Relaxed structures: Hf4SSe3Te4

One point defect at a time was put into Hf4SSe3Te4: Se-on-Te antisite (site 2 of 4); S-on-Te antisite (site 4 of 4); Hf vacancy (site 1 of 4). The perfect cell has 24 atoms. Its lattice was held, and the atoms relaxed.

A neutral Se-on-Te antisite (site 2 of 4) in Hf4SSe3Te4 (Pm), 24-atom cell, relaxed in r2SCAN+D3(BJ):
24
Lattice="-6.6537 -3.8554 0.0162 6.6537 -3.8554 -0.0162 -0.031 3.8554 13.1189" pbc="T T T"
Hf -0.104 -5.782 0.067
Hf -3.27 -3.855 0.089
Hf 3.393 -3.855 0.099
Hf -0.104 -1.929 0.067
S -2.255 -5.777 1.414
S -2.255 -1.934 1.414
Te -5.545 -3.855 1.862
Te 1.104 -3.855 1.853
Se 2.242 -1.937 4.944
Se -1.134 0 4.926
Se -1.122 -3.855 4.958
Se -4.412 -1.918 4.961
Hf 3.327 -3.855 6.433
Hf -6.638 -1.956 6.426
Hf 0.015 -1.899 6.41
Hf -3.351 -3.855 6.458
Se 1.103 0 7.951
Te 1.096 -3.855 8.236
Te -2.193 -1.93 8.273
Te 4.461 -1.926 8.256
Te 2.147 -1.914 11.408
Te 2.147 1.914 11.408
Se 5.518 0 11.642
Se -1.135 0 11.65

A neutral Se-on-Te antisite (site 2 of 4) in Hf4SSe3Te4 (Pm), 24-atom cell, relaxed in rVV10:
24
Lattice="-6.7153 -3.8905 0.0191 6.7153 -3.8905 -0.0191 -0.037 3.8905 13.1084" pbc="T T T"
Hf -0.104 -5.835 0.067
Hf -3.294 -3.891 0.096
Hf 3.433 -3.891 0.112
Hf -0.104 -1.946 0.067
S -2.273 -5.828 1.441
S -2.273 -1.954 1.441
Te -5.594 -3.891 1.898
Te 1.116 -3.891 1.889
Se -1.142 -3.891 4.916
Se 2.26 -1.955 4.905
Se -4.455 -1.936 4.925
Se -1.152 0 4.881
Hf 3.349 -3.891 6.427
Hf -6.706 -1.977 6.417
Hf 0.009 -1.914 6.398
Hf -3.385 -3.891 6.457
Se 1.106 0 7.98
Te 1.098 -3.891 8.262
Te -2.213 -1.947 8.306
Te 4.502 -1.943 8.287
Te 2.161 -1.927 11.368
Te 2.161 1.927 11.368
Se -1.15 0 11.602
Se 5.564 0 11.592

A neutral S-on-Te antisite (site 4 of 4) in Hf4SSe3Te4 (Pm), 24-atom cell, relaxed in r2SCAN+D3(BJ):
24
Lattice="-6.6537 -3.8554 0.0162 6.6537 -3.8554 -0.0162 -0.031 3.8554 13.1189" pbc="T T T"
Hf -0.057 -5.828 0.156
Hf -3.299 -3.855 0.204
Hf 3.411 -3.855 0.155
Hf -0.057 -1.883 0.156
S -2.231 -5.783 1.492
S -5.528 -3.855 1.468
S -2.231 -1.928 1.492
Te 1.121 -3.855 1.914
Se -1.142 -3.855 4.888
Se -4.44 -1.935 4.91
Se 2.213 -1.92 4.894
Se -1.134 0 4.869
Hf -0.018 -5.786 6.341
Hf -0.018 -1.925 6.341
Hf -3.344 -3.855 6.393
Hf 3.312 -3.855 6.361
Te 1.085 -3.855 8.177
Te -2.217 -1.923 8.21
Te 4.437 -1.932 8.194
Te 1.079 0 8.185
Te 2.176 -1.919 11.468
Te 2.176 1.919 11.468
Se 5.515 0 11.688
Se -1.12 0 11.765

A neutral S-on-Te antisite (site 4 of 4) in Hf4SSe3Te4 (Pm), 24-atom cell, relaxed in rVV10:
24
Lattice="-6.7153 -3.8905 0.0191 6.7153 -3.8905 -0.0191 -0.037 3.8905 13.1084" pbc="T T T"
Hf -0.057 -5.882 0.161
Hf -3.33 -3.891 0.224
Hf 3.448 -3.891 0.163
Hf -0.057 -1.899 0.161
S -2.249 -5.835 1.523
S -5.578 -3.891 1.497
S -2.249 -1.946 1.523
Te 1.132 -3.891 1.945
Se -1.16 -3.891 4.845
Se -1.152 0 4.822
Se -4.484 -1.953 4.871
Se 2.232 -1.937 4.852
Hf -0.021 -5.84 6.324
Hf -0.021 -1.941 6.324
Hf -3.379 -3.891 6.387
Hf 3.339 -3.891 6.352
Te 1.088 -3.891 8.204
Te -2.238 -1.941 8.244
Te 4.478 -1.95 8.225
Te 1.081 0 8.213
Te 2.192 -1.937 11.431
Te 2.192 1.937 11.431
Se 5.56 0 11.639
Se -1.137 0 11.725

A neutral Hf vacancy (site 1 of 4) in Hf4SSe3Te4 (Pm), 24-atom cell, relaxed in r2SCAN+D3(BJ):
23
Lattice="-6.6537 -3.8554 0.0162 6.6537 -3.8554 -0.0162 -0.031 3.8554 13.1189" pbc="T T T"
Hf 3.741 -3.993 0.203
Hf -2.913 -3.718 0.219
S -2.02 -5.783 1.401
S -2.047 -1.928 1.542
Te 1.278 -3.925 1.72
Te -5.376 -3.786 1.736
Se -1.16 -3.844 4.847
Se -4.487 -1.928 4.827
Se -1.16 -0.011 4.847
Se 2.161 -1.928 4.865
Hf -0.062 -5.783 6.302
Hf -3.373 -3.859 6.33
Hf 3.281 -3.852 6.313
Hf -0.053 -1.928 6.345
Te 4.399 -1.928 8.137
Te 1.063 -3.871 8.154
Te -2.281 -1.928 8.172
Te 1.063 0.015 8.154
Te 2.366 -1.928 11.428
Se -1.188 -0.076 11.477
Se 5.465 0.076 11.46
Hf -0.131 -1.928 12.847
Te 1.172 1.928 12.907

A neutral Hf vacancy (site 1 of 4) in Hf4SSe3Te4 (Pm), 24-atom cell, relaxed in rVV10:
23
Lattice="-6.7153 -3.8905 0.0191 6.7153 -3.8905 -0.0191 -0.037 3.8905 13.1084" pbc="T T T"
Hf 3.766 -4.028 0.212
Hf -2.949 -3.754 0.232
S -2.05 -5.836 1.424
S -2.065 -1.945 1.566
Te 1.276 -3.975 1.75
Te -5.439 -3.806 1.769
Se -1.164 -3.876 4.811
Se -4.525 -1.945 4.787
Se 2.184 -1.945 4.829
Se -1.164 -0.015 4.811
Hf -0.06 -5.836 6.291
Hf -3.396 -3.896 6.323
Hf 3.319 -3.885 6.304
Hf -0.047 -1.945 6.346
Te 1.082 -3.911 8.19
Te -2.298 -1.945 8.21
Te 4.448 -1.945 8.168
Te 1.082 0.02 8.19
Te 2.367 -1.945 11.387
Se -1.219 -0.07 11.427
Se 5.496 0.07 11.408
Hf -0.148 -1.945 12.825
Te 1.179 1.945 12.859
